Cubic Co3NiH4 from first principles

This crystal was built from FeH (Fm-3m) by replacing Fe by Ni, then replacing 75% of the Ni by Co in an ordered pattern.

Structure relaxed by PBEsol in the program GPAW. Also run on that structure: r2SCAN (VASP). Relaxed separately: the machine-learned potential PET-OMat-S.

Computing times, on virtual CPUs of a shared AMD EPYC server
Method | k-points | One run
PBEsol (GPAW) | 9×9×9 | 1.7 min on 4 CPUs
r2SCAN (VASP) | 9×9×9 | not given
PET-OMat-S | n/a | under 1 s on 1 CPU
One run is the wall time to compute the 8-atom cell from scratch, at fixed geometry with those k-points, plus any analysis of its bands, orbitals and charges, which differs between methods.

The density of states is a broadened average over interpolated bands, and can be 20% or more from the value at the Fermi level itself. The spins were started parallel, and another order may lie lower.

The crystal is cubic, Pm-3m (No. 221), with a = 3.665 Å. Its sites are H 3c (0, 1/2, 1/2), 1a (0, 0, 0); Co 3d (0, 0, 1/2); Ni 1b (1/2, 1/2, 1/2).

Property | PBEsol | PET-OMat-S | r2SCAN
Formation energy (eV/atom) | −0.050 | 0.019 | n/a
Spin moment per atom (μB) | 0.43 | n/a | 0.57
Volume per atom (Å³) | 6.15 | 6.36 | n/a
Bulk modulus (GPa) | n/a | 206 | n/a
Density of states within 0.4 eV of E_F (states/eV per atom) | 0.81 | n/a | 0.53

It has no band gap in PBEsol, and the states at the Fermi level are mainly Co d.

At 0 K, PET-OMat-S finds no imaginary vibration in a supercell of 64 atoms. Its PBEsol energy of mixing from NiH and CoH in the Fm-3m structure is +36 meV/atom.